Relaxed structures: InSb

In InSb, one In atom in 16 was replaced by Cd or Pb. All runs used one cell of 32 atoms, in which the atoms and the lattice relaxed.

Cd substituting for In in InSb (F-43m), 1 in 16, relaxed in PBE (VASP):
{"group": "I-43m", "cell": {"a": 13.254}, "sites": [["Cd", "2a", 0, 0, 0], ["In", "6b", 0, 0, 0.5], ["In", "24g", 0.0024, 0.2495, 0.2495], ["Sb", "8c", 0.1236, 0.1236, 0.1236], ["Sb", "24g", 0.1245, 0.1245, 0.626]]}

Pb substituting for In in InSb (F-43m), 1 in 16, relaxed in PBE (VASP):
{"group": "I-43m", "cell": {"a": 13.33}, "sites": [["In", "6b", 0, 0, 0.5], ["In", "24g", 0.0008, 0.2516, 0.7484], ["Pb", "2a", 0, 0, 0], ["Sb", "8c", 0.1303, 0.1303, 0.1303], ["Sb", "24g", 0.1244, 0.1244, 0.625]]}
